Ta2Ru2CN3 (C2/m)

This crystal was built from Ta2Nb2CN3 (C2/m; itself made from NbN by substitution) by replacing Nb by Ru.

The geometry is from PBEsol (VASP, 520 eV cutoff) under symmetry constraints. Values from the machine-learned potential MACE-MPA-0 follow a separate relaxation.

Computing times, on virtual CPUs of a shared server
Method | k-points | One run
PBEsol (VASP) | 12×8×12 | 2.7 min on 4 CPUs
r2SCAN (VASP) | 12×8×12 | 3.3 min on 8 CPUs
MACE-MPA-0 | n/a | under 1 s on 1 CPU
One run is the wall time to compute the 8-atom cell from scratch, at fixed geometry with those k-points, plus any analysis of its bands, orbitals and charges, which differs between methods.

The density of states is a broadened average over interpolated bands, and can be 20% or more from the value at the Fermi level itself. The formation energy's elemental references include diamond-cubic C.

data_Ta2Ru2CN3
_symmetry_space_group_name_H-M 'C2/m'
_symmetry_Int_Tables_number 12
_cell_length_a 11.427
_cell_length_b 2.989
_cell_length_c 5.131
_cell_angle_alpha 90
_cell_angle_beta 109.25
_cell_angle_gamma 90
loop_
_atom_site_label
_atom_site_fract_x
_atom_site_fract_y
_atom_site_fract_z
C1 0 0.5 0.5
N1 0 0 0
N2 0.2379 0 0.2051
Ru1 0.6303 0 0.2773
Ta1 0.12 0 0.7789

Formation energy (eV/atom): PBEsol gives −0.231, MACE-MPA-0 gives −0.200
Volume per atom (Å³): PBEsol gives 10.34, MACE-MPA-0 gives 10.67
Bulk modulus (GPa): MACE-MPA-0 gives 240
Density of states at E_F (states/eV per atom): PBEsol gives 0.44

It has no band gap in PBEsol, and the states at the Fermi level are mainly Ru d.

At 0 K, MACE-MPA-0 finds it unstable, with imaginary vibration at the zone centre (down to 258i cm⁻¹).